Relaxed structures: InP

Biaxial strain was applied to InP in the (001) plane. Positive strain is tensile. The atoms and the rest of the lattice relaxed, so that the only stress is the imposed one.

InP (F-43m), -1.2% biaxial strain in the (001) plane, relaxed in PBEsol:
{"group": "I-4m2", "cell": {"a": 4.107, "c": 5.956}, "sites": [["In", "2a", 0, 0, 0], ["P", "2d", 0, 0.5, 0.75]]}

InP (F-43m), +1.2% biaxial strain in the (001) plane, relaxed in PBEsol:
{"group": "I-4m2", "cell": {"a": 4.206, "c": 5.799}, "sites": [["In", "2a", 0, 0, 0], ["P", "2d", 0, 0.5, 0.75]]}

InP (F-43m), +2.4% biaxial strain in the (001) plane, relaxed in PBEsol:
{"group": "I-4m2", "cell": {"a": 4.256, "c": 5.717}, "sites": [["In", "2a", 0, 0, 0], ["P", "2d", 0, 0.5, 0.75]]}

InP (F-43m), +2.4% biaxial strain in the (001) plane, other dimensions held, relaxed in PBEsol:
{"group": "I-4m2", "cell": {"a": 4.256, "c": 5.878}, "sites": [["In", "2a", 0, 0, 0], ["P", "2d", 0, 0.5, 0.75]]}
